Relaxed structures from a DFT study of Ni on C's site in C (Fd-3m)

They can include metastable forms, forms that only their symmetry keeps from distorting, and reference structures, such as a clean host or a free molecule. Many lattices were held, and may come from another functional.

A supercell with the defect (63 C and 1 Ni atoms, charge -1, net moment 3 μB), relaxed in r2SCAN:
64
Lattice="0 0 7.1222 0 -7.1222 0 7.1222 0 0" pbc="T T T"
Ni 0.445 -6.677 0.445
C 4.006 -6.677 0.445
C 2.248 -4.875 0.427
C 0.445 -3.116 0.445
C 4.006 -3.116 0.445
C 5.765 -1.357 0.427
C 5.765 -4.875 0.463
C 2.248 -1.357 0.463
C 3.117 -5.789 1.333
C 1.333 -4.006 1.333
C 4.879 -3.988 1.331
C 3.134 -2.243 1.331
C 6.679 -2.226 1.333
C 4.896 -0.443 1.333
C 6.552 -5.661 1.461
C 1.461 -0.57 1.461
C 2.248 -6.695 2.247
C 5.765 -6.659 2.247
C 0.427 -4.875 2.247
C 4.001 -4.897 2.226
C 2.226 -3.121 2.226
C 5.787 -3.111 2.226
C 0.463 -1.357 2.247
C 4.012 -1.335 2.226
C 1.333 -5.789 3.116
C 4.879 -5.791 3.134
C 3.114 -4.009 3.113
C 6.682 -3.988 3.134
C 1.331 -2.243 3.134
C 4.899 -2.223 3.113
C 3.134 -0.44 3.134
C 6.679 -0.443 3.116
C 0.445 -6.677 4.006
C 4.006 -6.677 4.006
C 2.226 -4.897 4.001
C 5.787 -4.897 4.011
C 0.445 -3.116 4.006
C 4.006 -3.116 4.006
C 2.226 -1.335 4.011
C 5.787 -1.335 4.001
C 3.134 -5.791 4.879
C 6.679 -5.789 4.896
C 1.331 -3.988 4.879
C 4.899 -4.009 4.899
C 3.114 -2.223 4.899
C 6.682 -2.243 4.879
C 1.333 -0.443 4.896
C 4.879 -0.44 4.879
C 2.248 -6.659 5.765
C 5.765 -6.695 5.765
C 0.463 -4.875 5.765
C 4.012 -4.897 5.787
C 2.226 -3.111 5.787
C 5.787 -3.121 5.787
C 0.427 -1.357 5.765
C 4.001 -1.335 5.787
C 1.461 -5.661 6.552
C 6.552 -0.57 6.552
C 4.896 -5.789 6.679
C 3.134 -3.988 6.682
C 6.679 -4.006 6.679
C 1.333 -2.226 6.679
C 4.879 -2.243 6.682
C 3.117 -0.443 6.679

A supercell with the defect (215 C and 1 Ni atoms, charge -1, net moment 3 μB), relaxed in r2SCAN:
216
Lattice="0 0 10.6834 0 -10.6834 0 10.6834 0 0" pbc="T T T"
Ni 0.446 -10.239 0.445
C 4.008 -10.238 0.445
C 7.566 -10.238 0.445
C 5.787 -8.457 0.445
C 2.252 -8.431 0.427
C 0.445 -6.675 0.445
C 4.02 -6.664 0.443
C 7.554 -6.664 0.448
C 2.227 -4.897 0.445
C 5.787 -4.897 0.445
C 9.347 -4.897 0.445
C 0.445 -3.118 0.445
C 4.02 -3.129 0.448
C 7.554 -3.129 0.443
C 9.322 -1.362 0.427
C 5.787 -1.337 0.445
C 9.322 -8.432 0.464
C 2.252 -1.362 0.464
C 3.12 -9.35 1.334
C 6.675 -9.347 1.337
C 1.333 -7.563 1.334
C 4.899 -7.565 1.336
C 8.432 -7.541 1.334
C 3.119 -5.785 1.336
C 6.671 -5.781 1.335
C 10.237 -5.785 1.337
C 1.337 -4.008 1.337
C 4.903 -4.012 1.335
C 8.455 -4.008 1.336
C 3.142 -2.252 1.335
C 6.675 -2.228 1.336
C 10.24 -2.229 1.334
C 4.899 -0.446 1.337
C 8.454 -0.443 1.334
C 10.11 -9.22 1.464
C 1.465 -0.574 1.465
C 5.787 -10.238 2.227
C 4.007 -8.459 2.224
C 7.558 -8.453 2.231
C 2.224 -6.677 2.224
C 5.785 -6.675 2.227
C 9.343 -6.667 2.231
C 0.445 -4.897 2.227
C 4.008 -4.898 2.227
C 7.566 -4.895 2.227
C 2.231 -3.126 2.231
C 5.789 -3.118 2.227
C 9.349 -3.116 2.224
C 4.016 -1.341 2.231
C 7.567 -1.334 2.224
C 2.252 -10.257 2.252
C 9.322 -10.22 2.252
C 0.427 -8.432 2.252
C 0.463 -1.362 2.252
C 1.333 -9.35 3.12
C 4.899 -9.348 3.119
C 8.432 -9.349 3.142
C 3.114 -7.569 3.115
C 6.673 -7.565 3.119
C 10.239 -7.541 3.142
C 1.335 -5.785 3.119
C 4.896 -5.787 3.117
C 8.455 -5.782 3.119
C 3.119 -4.011 3.119
C 6.678 -4.006 3.117
C 10.238 -4.008 3.119
C 1.334 -2.252 3.142
C 4.901 -2.228 3.119
C 8.459 -2.224 3.115
C 3.142 -0.444 3.142
C 6.675 -0.445 3.119
C 10.24 -0.443 3.12
C 0.445 -10.238 4.008
C 4.02 -10.241 4.019
C 7.554 -10.235 4.019
C 2.224 -8.459 4.006
C 5.785 -8.456 4.008
C 9.343 -8.453 4.016
C 0.442 -6.664 4.019
C 4.006 -6.678 4.005
C 7.566 -6.676 4.008
C 2.227 -4.898 4.008
C 5.787 -4.897 4.007
C 9.347 -4.895 4.008
C 0.448 -3.129 4.019
C 4.008 -3.118 4.008
C 7.568 -3.115 4.005
C 2.231 -1.341 4.016
C 5.789 -1.337 4.008
C 9.349 -1.334 4.006
C 3.119 -9.348 4.899
C 6.671 -9.348 4.903
C 10.237 -9.347 4.899
C 1.335 -7.564 4.899
C 4.896 -7.567 4.896
C 8.455 -7.565 4.901
C 3.117 -5.787 4.896
C 6.676 -5.786 4.897
C 10.239 -5.781 4.903
C 1.335 -4.012 4.903
C 4.897 -4.007 4.897
C 8.457 -4.006 4.896
C 3.119 -2.228 4.901
C 6.678 -2.226 4.896
C 10.238 -2.228 4.899
C 1.337 -0.446 4.899
C 4.903 -0.445 4.903
C 8.455 -0.445 4.899
C 2.227 -10.238 5.787
C 5.787 -10.238 5.787
C 9.347 -10.238 5.787
C 0.445 -8.457 5.787
C 4.008 -8.456 5.785
C 7.566 -8.456 5.788
C 2.227 -6.675 5.785
C 5.787 -6.677 5.787
C 9.347 -6.675 5.788
C 0.445 -4.897 5.787
C 4.007 -4.897 5.787
C 7.567 -4.897 5.787
C 2.227 -3.118 5.789
C 5.787 -3.117 5.787
C 9.346 -3.118 5.785
C 0.445 -1.337 5.787
C 4.008 -1.337 5.789
C 7.565 -1.337 5.785
C 1.337 -9.347 6.675
C 4.903 -9.348 6.671
C 8.455 -9.348 6.675
C 3.119 -7.565 6.673
C 6.678 -7.567 6.678
C 10.238 -7.565 6.675
C 1.335 -5.781 6.671
C 4.897 -5.786 6.677
C 8.457 -5.787 6.678
C 3.116 -4.005 6.678
C 6.676 -4.007 6.677
C 10.238 -4.012 6.671
C 1.335 -2.228 6.675
C 4.896 -2.226 6.678
C 8.455 -2.228 6.673
C 3.119 -0.445 6.675
C 6.671 -0.445 6.671
C 10.237 -0.446 6.675
C 0.445 -10.238 7.566
C 4.02 -10.235 7.554
C 7.554 -10.241 7.554
C 2.231 -8.453 7.557
C 5.789 -8.456 7.565
C 9.349 -8.459 7.567
C 0.448 -6.664 7.554
C 4.008 -6.676 7.566
C 7.568 -6.678 7.568
C 2.227 -4.895 7.565
C 5.787 -4.897 7.567
C 9.346 -4.898 7.565
C 0.442 -3.129 7.554
C 4.006 -3.115 7.568
C 7.566 -3.118 7.566
C 2.224 -1.334 7.567
C 5.785 -1.337 7.565
C 9.343 -1.341 7.557
C 3.142 -9.349 8.431
C 1.334 -7.541 8.432
C 10.239 -2.252 8.432
C 8.431 -0.444 8.432
C 6.675 -9.348 8.455
C 10.24 -9.35 8.454
C 4.901 -7.565 8.455
C 8.459 -7.569 8.459
C 3.119 -5.782 8.455
C 6.678 -5.787 8.457
C 10.238 -5.785 8.455
C 1.335 -4.008 8.455
C 4.896 -4.005 8.457
C 8.455 -4.011 8.455
C 3.114 -2.224 8.459
C 6.672 -2.228 8.455
C 1.333 -0.443 8.454
C 4.898 -0.445 8.455
C 9.322 -10.257 9.322
C 2.252 -10.22 9.322
C 5.787 -10.238 9.347
C 4.016 -8.453 9.343
C 7.567 -8.459 9.349
C 0.463 -8.431 9.322
C 2.231 -6.667 9.343
C 5.789 -6.675 9.346
C 9.349 -6.677 9.349
C 0.445 -4.897 9.347
C 4.008 -4.895 9.346
C 7.565 -4.898 9.346
C 2.224 -3.116 9.349
C 5.785 -3.118 9.346
C 9.343 -3.126 9.343
C 0.427 -1.362 9.322
C 4.006 -1.334 9.349
C 7.557 -1.341 9.343
C 1.465 -9.218 10.109
C 10.109 -0.574 10.109
C 4.899 -9.347 10.237
C 8.454 -9.35 10.24
C 6.675 -7.564 10.238
C 10.24 -7.563 10.24
C 3.142 -7.541 10.239
C 1.337 -5.784 10.237
C 4.903 -5.781 10.238
C 8.455 -5.785 10.238
C 3.119 -4.008 10.238
C 6.671 -4.012 10.238
C 10.237 -4.008 10.237
C 8.431 -2.252 10.239
C 1.333 -2.229 10.24
C 4.898 -2.228 10.238
C 3.119 -0.443 10.24
C 6.675 -0.446 10.237

A supercell with the defect (63 C and 1 Ni atoms, charge -1, net moment 3 μB), relaxed in HSE06 with r2SCAN's correction to the forces for the k-mesh:
64
Lattice="0 0 7.0868 0 -7.0868 0 7.0868 0 0" pbc="T T T"
Ni 0.445 -6.646 0.441
C 3.987 -6.645 0.442
C 2.238 -4.85 0.426
C 0.444 -3.101 0.442
C 3.987 -3.101 0.442
C 5.736 -1.353 0.426
C 5.736 -4.85 0.459
C 2.239 -1.353 0.459
C 3.1 -5.759 1.328
C 1.326 -3.985 1.328
C 4.853 -3.967 1.325
C 3.117 -2.232 1.325
C 6.645 -2.214 1.328
C 4.871 -0.44 1.328
C 6.517 -5.631 1.456
C 1.455 -0.569 1.457
C 2.238 -6.661 2.237
C 5.736 -6.628 2.237
C 3.982 -4.873 2.214
C 0.427 -4.85 2.237
C 2.215 -3.106 2.214
C 5.759 -3.097 2.214
C 0.46 -1.352 2.237
C 3.992 -1.33 2.214
C 1.326 -5.759 3.102
C 4.853 -5.762 3.119
C 3.097 -3.988 3.099
C 6.648 -3.967 3.119
C 1.323 -2.232 3.119
C 4.873 -2.211 3.099
C 3.117 -0.438 3.119
C 6.645 -0.44 3.102
C 0.444 -6.645 3.985
C 3.987 -6.645 3.986
C 2.215 -4.873 3.981
C 5.759 -4.873 3.99
C 0.444 -3.101 3.986
C 3.987 -3.101 3.985
C 2.215 -1.33 3.99
C 5.759 -1.33 3.981
C 3.117 -5.762 4.855
C 6.645 -5.759 4.873
C 1.323 -3.968 4.855
C 4.873 -3.988 4.875
C 3.097 -2.212 4.875
C 6.648 -2.232 4.855
C 1.326 -0.44 4.872
C 4.853 -0.438 4.855
C 5.736 -6.661 5.734
C 2.239 -6.628 5.734
C 0.46 -4.85 5.734
C 0.427 -1.353 5.734
C 3.992 -4.873 5.757
C 2.215 -3.097 5.757
C 5.759 -3.106 5.757
C 3.983 -1.33 5.757
C 1.455 -5.63 6.517
C 6.516 -0.569 6.517
C 4.871 -5.759 6.647
C 3.117 -3.968 6.649
C 6.645 -3.985 6.647
C 1.326 -2.214 6.647
C 4.853 -2.232 6.649
C 3.1 -0.44 6.647

A supercell with the defect (63 C and 1 Ni atoms, charge -1, net moment 3 μB), relaxed in PBEsol with r2SCAN's correction to the forces for the k-mesh:
64
Lattice="0 0 7.1099 0 -7.1099 0 7.1099 0 0" pbc="T T T"
Ni 0.444 -6.665 0.445
C 4 -6.666 0.443
C 2.244 -4.868 0.428
C 0.445 -3.111 0.443
C 4 -3.111 0.444
C 5.756 -1.355 0.428
C 5.756 -4.868 0.458
C 2.244 -1.355 0.459
C 3.11 -5.778 1.332
C 1.33 -3.998 1.332
C 4.87 -3.981 1.33
C 3.127 -2.239 1.33
C 6.667 -2.221 1.332
C 4.887 -0.442 1.332
C 6.537 -5.649 1.461
C 1.459 -0.57 1.46
C 2.244 -6.682 2.242
C 5.756 -6.651 2.242
C 0.43 -4.868 2.242
C 3.996 -4.889 2.221
C 2.223 -3.116 2.221
C 5.778 -3.107 2.221
C 0.461 -1.355 2.242
C 4.005 -1.334 2.221
C 1.33 -5.778 3.112
C 4.87 -5.78 3.129
C 3.108 -4.001 3.109
C 6.669 -3.981 3.129
C 1.328 -2.239 3.129
C 4.89 -2.219 3.109
C 3.127 -0.44 3.129
C 6.667 -0.442 3.112
C 0.445 -6.666 3.999
C 4 -6.666 3.998
C 2.223 -4.889 3.994
C 5.778 -4.889 4.003
C 0.445 -3.111 3.998
C 4 -3.111 3.998
C 2.223 -1.334 4.003
C 5.778 -1.334 3.994
C 3.127 -5.78 4.871
C 6.667 -5.778 4.888
C 1.328 -3.981 4.871
C 4.89 -4.001 4.891
C 3.108 -2.219 4.891
C 6.669 -2.239 4.871
C 1.33 -0.442 4.889
C 4.869 -0.44 4.871
C 2.244 -6.651 5.755
C 5.756 -6.682 5.754
C 0.461 -4.868 5.754
C 4.005 -4.889 5.776
C 2.223 -3.107 5.776
C 5.778 -3.116 5.776
C 0.43 -1.355 5.755
C 3.996 -1.334 5.776
C 1.459 -5.65 6.54
C 6.539 -0.57 6.54
C 4.887 -5.778 6.668
C 3.127 -3.981 6.67
C 6.667 -3.998 6.668
C 1.33 -2.221 6.668
C 4.869 -2.239 6.67
C 3.11 -0.442 6.668
